Computed properties of YRh2GeP (I4mm)

YRh2GeP was built from YRu2GeP (I4mm) by replacing Ru by Rh.

How was it computed?
r2SCAN: meta-GGA DFT (our DFT code), gave the structure
HSE06: hybrid DFT (our DFT code), relaxed for itself
RPA@r2SCAN: random-phase approximation (VASP), at the r2SCAN geometry
MACE-MPA-0: machine-learned potential, relaxed for itself

Computing times, on virtual CPUs of a shared AMD EPYC server
Method | k-points | One run
r2SCAN (our DFT code) | 9×9×9 | 45 s on 1 CPU
r2SCAN (VASP) | 9×9×9 | not given
r2SCAN+rVV10 (VASP) | 9×9×9 | not given
OFR2 (VASP) | 9×9×9 | not given
HSE06 (our DFT code) | 7×7×7 | 66 s on 2 CPUs
HISS (our DFT code) | 7×7×7 | 71 s on 2 CPUs
RPA@r2SCAN (VASP) | n/a | not given
MACE-MPA-0 | n/a | under 1 s on 1 CPU
PBEsol+DMFT (w2dynamics) | 12×12×12 | not given
One run is the wall time to compute the 5-atom cell from scratch, at fixed geometry with those k-points, plus any analysis of its bands, orbitals and charges, which differs between methods. The RPA's time for a cell covers about twenty starts of its program, on the primitive cell and several k-meshes, which count as one run. DMFT's k-points and times are for primitive cells, which can have fewer atoms, and one run covers its bands and all the iterations of its loop.

The formation energy's elemental references include orthorhombic P. The RPA's numerical error is about 5 meV per atom in a crystal with a clear gap and 15 in one without, or at times three times that, so it doesn't resolve smaller differences. HSE06 tends to make a metal's bands too wide and its moments too large, so a GGA is often nearer to measurement. The density of states is a broadened average over interpolated bands, and can be 20% or more from the value at the Fermi level itself.

Where are the atoms?
The crystal is tetragonal, I4mm (No. 107), with a = 4.030 Å, c = 10.078 Å. Its sites are P 2a (0, 0, 0.3796); Ge 2a (0, 0, 0.6154); Y 2a (0, 0, 0.9977); Rh 4b (0, 1/2, 0.2567).

What does the calculation predict?
Property | r2SCAN | HSE06 | RPA@r2SCAN | MACE-MPA-0
Formation energy (eV/atom) | −1.094 | −1.230 | −1.024 | −1.030
Volume per atom (Å³) | 16.37 | 16.15 | n/a | 16.65
Bulk modulus (GPa) | n/a | n/a | n/a | 140
Density of states at E_F (states/eV per atom) | 0.53 | 0.34 | n/a | n/a
Highest phonon at Γ (cm⁻¹) | n/a | 409 | n/a | 337

It has no band gap in r2SCAN. It has none in HSE06 or HISS either. Dynamical mean-field theory (PBEsol+DMFT in w2dynamics; U = 4.5 eV and J = 0.67 eV on Rh d; a static U of 2 eV on P p) describes the paramagnet at 600 K. Such results depend on U and J, and some true Mott insulators stay metals. The paramagnet is a Fermi liquid. It has a mass enhancement of 1.1 and no large unscreened d moment.

What is known of its stability?
At 0 K, HSE06 finds no imaginary vibration at the zone centre.